Relaxed structures: MgZnO2

In MgZnO2, every Mg atom was replaced by Cu or Cd. Each began in the structure of MgZnO2, and the atoms and the lattice relaxed within its symmetry.

CuZnO2 (P3m1), spin-polarized, relaxed in PBEsol (VASP):
{"group": "P3m1", "cell": {"a": 3.18, "c": 15.742}, "sites": [["Cu", "1a", 0, 0, 0.1668], ["Cu", "1c", "2/3", "1/3", 0.0017], ["Cu", "1c", "2/3", "1/3", 0.331], ["O", "1a", 0, 0, 0.2889], ["O", "1a", 0, 0, 0.6241], ["O", "1a", 0, 0, 0.9617], ["O", "1c", "2/3", "1/3", 0.1255], ["O", "1c", "2/3", "1/3", 0.4563], ["O", "1c", "2/3", "1/3", 0.7926], ["Zn", "1a", 0, 0, 0.4984], ["Zn", "1a", 0, 0, 0.8364], ["Zn", "1c", "2/3", "1/3", 0.6672]]}

CdZnO2 (P3m1), held on the lattice of MgZnO2, relaxed in PBEsol (VASP):
{"group": "P3m1", "cell": {"a": 3.263, "c": 15.438}, "sites": [["Cd", "1a", 0, 0, 0.1689], ["Cd", "1c", "2/3", "1/3", 0.3567], ["Cd", "1c", "2/3", "1/3", 0.9813], ["O", "1a", 0, 0, 0.3023], ["O", "1a", 0, 0, 0.6377], ["O", "1a", 0, 0, 0.9283], ["O", "1c", "2/3", "1/3", 0.1146], ["O", "1c", "2/3", "1/3", 0.4933], ["O", "1c", "2/3", "1/3", 0.7843], ["Zn", "1a", 0, 0, 0.5145], ["Zn", "1a", 0, 0, 0.8073], ["Zn", "1c", "2/3", "1/3", 0.6614]]}
